Relaxed structures: Cd5ZnSTe5

In Cd5ZnSTe5, every Cd atom was replaced by Mg, Hg or Pb. Each began in the structure of Cd5ZnSTe5, and the atoms and the lattice relaxed within its symmetry.

Cd5ZnSTe5 (P3m1), relaxed in PBEsol (GPAW):
{"group": "P3m1", "cell": {"a": 4.441, "c": 21.923}, "sites": [["Cd", "1a", 0, 0, 0.1762], ["Cd", "1a", 0, 0, 0.5078], ["Cd", "1a", 0, 0, 0.8265], ["Cd", "1c", "2/3", "1/3", 0.0012], ["Cd", "1c", "2/3", "1/3", 0.651], ["S", "1a", 0, 0, 0.6226], ["Te", "1a", 0, 0, 0.3038], ["Te", "1a", 0, 0, 0.9537], ["Te", "1c", "2/3", "1/3", 0.1284], ["Te", "1c", "2/3", "1/3", 0.46], ["Te", "1c", "2/3", "1/3", 0.7791], ["Zn", "1c", "2/3", "1/3", 0.3398]]}

Cd5ZnSTe5 (P3m1), relaxed in r2SCAN+SOC (our DFT code):
{"group": "P3m1", "cell": {"a": 4.496, "c": 22.205}, "sites": [["Cd", "1a", 0, 0, 0.1765], ["Cd", "1a", 0, 0, 0.5079], ["Cd", "1a", 0, 0, 0.8262], ["Cd", "1c", "2/3", "1/3", 0.0012], ["Cd", "1c", "2/3", "1/3", 0.6508], ["S", "1a", 0, 0, 0.6223], ["Te", "1a", 0, 0, 0.3042], ["Te", "1a", 0, 0, 0.9535], ["Te", "1c", "2/3", "1/3", 0.1285], ["Te", "1c", "2/3", "1/3", 0.46], ["Te", "1c", "2/3", "1/3", 0.7787], ["Zn", "1c", "2/3", "1/3", 0.3403]]}

Mg5ZnSTe5 (P3m1), relaxed in PBEsol (GPAW):
{"group": "P3m1", "cell": {"a": 4.408, "c": 21.675}, "sites": [["Mg", "1a", 0, 0, 0.1755], ["Mg", "1a", 0, 0, 0.5117], ["Mg", "1a", 0, 0, 0.8235], ["Mg", "1c", "2/3", "1/3", 0.6477], ["Mg", "1c", "2/3", "1/3", 0.9995], ["S", "1a", 0, 0, 0.6237], ["Te", "1a", 0, 0, 0.3049], ["Te", "1a", 0, 0, 0.9522], ["Te", "1c", "2/3", "1/3", 0.1282], ["Te", "1c", "2/3", "1/3", 0.4641], ["Te", "1c", "2/3", "1/3", 0.7764], ["Zn", "1c", "2/3", "1/3", 0.3424]]}

Mg5ZnSTe5 (P3m1), relaxed in r2SCAN+SOC (our DFT code):
{"group": "P3m1", "cell": {"a": 4.435, "c": 21.788}, "sites": [["Mg", "1a", 0, 0, 0.1746], ["Mg", "1a", 0, 0, 0.5116], ["Mg", "1a", 0, 0, 0.8239], ["Mg", "1c", "2/3", "1/3", 0.6488], ["Mg", "1c", "2/3", "1/3", 0.9993], ["S", "1a", 0, 0, 0.6233], ["Te", "1a", 0, 0, 0.3038], ["Te", "1a", 0, 0, 0.9525], ["Te", "1c", "2/3", "1/3", 0.1279], ["Te", "1c", "2/3", "1/3", 0.4646], ["Te", "1c", "2/3", "1/3", 0.7773], ["Zn", "1c", "2/3", "1/3", 0.3424]]}

Hg5ZnSTe5 (P3m1), relaxed in PBEsol (GPAW):
{"group": "P3m1", "cell": {"a": 4.471, "c": 22.082}, "sites": [["Hg", "1a", 0, 0, 0.1773], ["Hg", "1a", 0, 0, 0.5062], ["Hg", "1a", 0, 0, 0.8271], ["Hg", "1c", "2/3", "1/3", 0.0021], ["Hg", "1c", "2/3", "1/3", 0.6513], ["S", "1a", 0, 0, 0.6217], ["Te", "1a", 0, 0, 0.3042], ["Te", "1a", 0, 0, 0.9541], ["Te", "1c", "2/3", "1/3", 0.1288], ["Te", "1c", "2/3", "1/3", 0.4584], ["Te", "1c", "2/3", "1/3", 0.7795], ["Zn", "1c", "2/3", "1/3", 0.3392]]}

Hg5ZnSTe5 (P3m1), relaxed in r2SCAN+SOC (our DFT code):
{"group": "P3m1", "cell": {"a": 4.495, "c": 22.23}, "sites": [["Hg", "1a", 0, 0, 0.1771], ["Hg", "1a", 0, 0, 0.5069], ["Hg", "1a", 0, 0, 0.827], ["Hg", "1c", "2/3", "1/3", 0.002], ["Hg", "1c", "2/3", "1/3", 0.6513], ["S", "1a", 0, 0, 0.6218], ["Te", "1a", 0, 0, 0.3037], ["Te", "1a", 0, 0, 0.9539], ["Te", "1c", "2/3", "1/3", 0.1284], ["Te", "1c", "2/3", "1/3", 0.459], ["Te", "1c", "2/3", "1/3", 0.7794], ["Zn", "1c", "2/3", "1/3", 0.3396]]}

Pb5ZnSTe5 (P3m1), unstable to distortion according to a learned potential, relaxed in PBEsol (GPAW):
{"group": "P3m1", "cell": {"a": 4.346, "c": 28.366}, "sites": [["Pb", "1a", 0, 0, 0.192], ["Pb", "1a", 0, 0, 0.4978], ["Pb", "1a", 0, 0, 0.8301], ["Pb", "1c", "2/3", "1/3", 0.0111], ["Pb", "1c", "2/3", "1/3", 0.6521], ["S", "1a", 0, 0, 0.6111], ["Te", "1a", 0, 0, 0.3163], ["Te", "1a", 0, 0, 0.9526], ["Te", "1c", "2/3", "1/3", 0.1331], ["Te", "1c", "2/3", "1/3", 0.4391], ["Te", "1c", "2/3", "1/3", 0.7716], ["Zn", "1c", "2/3", "1/3", 0.343]]}

Pb5ZnSTe5 (P3m1), unstable to distortion according to a learned potential, relaxed in r2SCAN+SOC (our DFT code):
{"group": "P3m1", "cell": {"a": 4.347, "c": 29.908}, "sites": [["Pb", "1a", 0, 0, 0.1918], ["Pb", "1a", 0, 0, 0.4944], ["Pb", "1a", 0, 0, 0.8287], ["Pb", "1c", "2/3", "1/3", 0.0102], ["Pb", "1c", "2/3", "1/3", 0.6509], ["S", "1a", 0, 0, 0.6109], ["Te", "1a", 0, 0, 0.3192], ["Te", "1a", 0, 0, 0.9541], ["Te", "1c", "2/3", "1/3", 0.1355], ["Te", "1c", "2/3", "1/3", 0.4382], ["Te", "1c", "2/3", "1/3", 0.7726], ["Zn", "1c", "2/3", "1/3", 0.3438]]}

Hg5ZnSTe5 (P3m1), held on the lattice of Cd5ZnSTe5, relaxed in r2SCAN (our DFT code):
{"group": "P3m1", "cell": {"a": 4.496, "c": 22.203}, "sites": [["Hg", "1a", 0, 0, 0.1774], ["Hg", "1a", 0, 0, 0.5067], ["Hg", "1a", 0, 0, 0.8269], ["Hg", "1c", "2/3", "1/3", 0.0021], ["Hg", "1c", "2/3", "1/3", 0.651], ["S", "1a", 0, 0, 0.6218], ["Te", "1a", 0, 0, 0.3043], ["Te", "1a", 0, 0, 0.9538], ["Te", "1c", "2/3", "1/3", 0.1287], ["Te", "1c", "2/3", "1/3", 0.4586], ["Te", "1c", "2/3", "1/3", 0.7792], ["Zn", "1c", "2/3", "1/3", 0.3395]]}

Hg5ZnSTe5 (P3m1), held on the lattice of Cd5ZnSTe5, relaxed in PBEsol (GPAW):
{"group": "P3m1", "cell": {"a": 4.441, "c": 21.923}, "sites": [["Hg", "1a", 0, 0, 0.1776], ["Hg", "1a", 0, 0, 0.5063], ["Hg", "1a", 0, 0, 0.8271], ["Hg", "1c", "2/3", "1/3", 0.0022], ["Hg", "1c", "2/3", "1/3", 0.6509], ["S", "1a", 0, 0, 0.622], ["Te", "1a", 0, 0, 0.3045], ["Te", "1a", 0, 0, 0.954], ["Te", "1c", "2/3", "1/3", 0.1288], ["Te", "1c", "2/3", "1/3", 0.4583], ["Te", "1c", "2/3", "1/3", 0.7792], ["Zn", "1c", "2/3", "1/3", 0.3391]]}

Hg5ZnSTe5 (P3m1), held on the lattice of Cd5ZnSTe5, relaxed in r2SCAN+SOC (our DFT code):
{"group": "P3m1", "cell": {"a": 4.496, "c": 22.205}, "sites": [["Hg", "1a", 0, 0, 0.177], ["Hg", "1a", 0, 0, 0.5069], ["Hg", "1a", 0, 0, 0.8269], ["Hg", "1c", "2/3", "1/3", 0.0019], ["Hg", "1c", "2/3", "1/3", 0.6512], ["S", "1a", 0, 0, 0.6218], ["Te", "1a", 0, 0, 0.3038], ["Te", "1a", 0, 0, 0.9539], ["Te", "1c", "2/3", "1/3", 0.1285], ["Te", "1c", "2/3", "1/3", 0.459], ["Te", "1c", "2/3", "1/3", 0.7795], ["Zn", "1c", "2/3", "1/3", 0.3396]]}
